Orthorhombic Ba3CaTe2Se2 from first principles

Ba3CaTe2Se2 was built from Ba3CaSe4 (Cmmm) by replacing 50% of the Se by Te in an ordered pattern, then rearranging the Se and Te atoms into a pattern of space group Imm2.

We optimised the atoms and lattice with plane-wave HSE06 in VASP, keeping the symmetry. For comparison we relaxed it with r2SCAN (VASP) and the machine-learned potential PET-MAD-S 1.6.

Computing times, on virtual CPUs of a shared Intel Xeon server
Method | k-points | One run
HSE06 (VASP) | 2×2×2 | 9 min on 16 CPUs
r2SCAN (VASP) | 4×4×4 | 4.8 min on 16 CPUs
HSE12s (VASP) | 2×2×2 | 7 min on 16 CPUs
PET-MAD-S 1.6 | n/a | under 1 s on 1 CPU
One run is the wall time to compute the 16-atom cell from scratch, at fixed geometry with those k-points, plus any analysis of its bands, orbitals and charges, which differs between methods. Semilocal runs correct the energies, forces and stresses of HSE06 (VASP) for a coarse k-mesh, and a single run's time leaves them out.

Spin-orbit coupling is left out of the properties listed below, though the crystal holds Te. The HSE06 k-mesh is coarse, which can put its gap about 0.05 eV off.

The crystal is orthorhombic (Imm2). Its primitive cell in POSCAR format:
Ba3CaTe2Se2
1.0
4.7296 6.6845 4.7315
-4.7296 -6.6845 4.7315
4.7296 -6.6845 4.7315
Ca Se Te Ba
2 4 4 6
Direct
0.0119 0.5119 0.5
0.4864 0.9864 0.5
0.2492 0.9823 0.2668
0.2492 0.516 0.7332
0.7564 0.5003 0.7439
0.2442 0.5003 0.2561
0.7511 0.4846 0.2665
0.7511 0.0175 0.7335
0.26 0.0005 0.7405
0.7411 0.0005 0.2595
0.0067 0.0067 0
0.4944 0.4944 0
0.4938 0.9985 0.0069
0.0054 0.5008 0.9931
0.0054 0.9985 0.4953
0.4938 0.5008 0.5047

Property | HSE06 | r2SCAN | PET-MAD-S 1.6
Band gap (eV) | 2.40 | 2.01 | n/a
Formation energy (eV/atom) | −2.074 | −2.155 | −2.195
Volume per atom (Å³) | 37.40 | 37.65 | 37.27
Bulk modulus (GPa) | n/a | n/a | 37

In HSE06 the gap is direct in this ordered cell; the valence edge is mainly Te p and Se p; the conduction edge is mainly Ba d and Ca d.

At 0 K, PET-MAD-S 1.6 finds no imaginary vibration at the zone centre. In HSE06 another ordering, of space group Pm, lies 13 meV/atom lower.